Relaxed structures: VO2

In VO2, a fraction x of the V atoms was replaced by Ti. Every composition used one cell of 12 atoms with 4 of these sites, and the atoms and the lattice relaxed.

TiV3O8 (Cm), spin-polarized, relaxed in PBE:
{"group": "Cm", "cell": {"a": 12.072, "b": 3.727, "c": 6.481, "beta": 107.05}, "sites": [["O", "2a", 0.0569, 0.5, 0.3669], ["O", "2a", 0.1342, 0.5, 0.9975], ["O", "2a", 0.1361, 0, 0.7026], ["O", "2a", 0.2369, 0, 0.3451], ["O", "2a", 0.2641, 0.5, 0.6558], ["O", "2a", 0.3612, 0, 0.9942], ["O", "2a", 0.368, 0.5, 0.2972], ["O", "2a", 0.4443, 0, 0.6362], ["Ti", "2a", 0.196, 0.5, 0.2817], ["V", "2a", 0.0999, 0.5, 0.7058], ["V", "2a", 0.3031, 0, 0.7217], ["V", "2a", 0.3993, 0, 0.2954]]}

TiVO4 (Cm), spin-polarized, relaxed in PBE:
{"group": "Cm", "cell": {"a": 12.232, "b": 3.71, "c": 6.552, "beta": 107.07}, "sites": [["O", "2a", 0.0576, 0.5, 0.3666], ["O", "2a", 0.1301, 0.5, 0.0005], ["O", "2a", 0.1411, 0, 0.7023], ["O", "2a", 0.235, 0, 0.3424], ["O", "2a", 0.2697, 0.5, 0.6587], ["O", "2a", 0.3629, 0, 0.9912], ["O", "2a", 0.3663, 0.5, 0.2917], ["O", "2a", 0.44, 0, 0.628], ["Ti", "2a", 0.0995, 0.5, 0.7065], ["Ti", "2a", 0.1928, 0.5, 0.2806], ["V", "2a", 0.3056, 0, 0.7274], ["V", "2a", 0.3995, 0, 0.3039]]}

Ti3VO8 (Cm), spin-polarized, relaxed in PBE:
{"group": "Cm", "cell": {"a": 12.2, "b": 3.745, "c": 6.594, "beta": 107.01}, "sites": [["O", "2a", 0.0541, 0.5, 0.3612], ["O", "2a", 0.1337, 0.5, 0.0042], ["O", "2a", 0.1366, 0, 0.7023], ["O", "2a", 0.2381, 0, 0.3458], ["O", "2a", 0.2628, 0.5, 0.6533], ["O", "2a", 0.3644, 0, 0.0006], ["O", "2a", 0.3645, 0.5, 0.2964], ["O", "2a", 0.4412, 0, 0.6291], ["Ti", "2a", 0.1002, 0.5, 0.7126], ["Ti", "2a", 0.1976, 0.5, 0.2836], ["Ti", "2a", 0.3059, 0, 0.7203], ["V", "2a", 0.4011, 0, 0.2906]]}
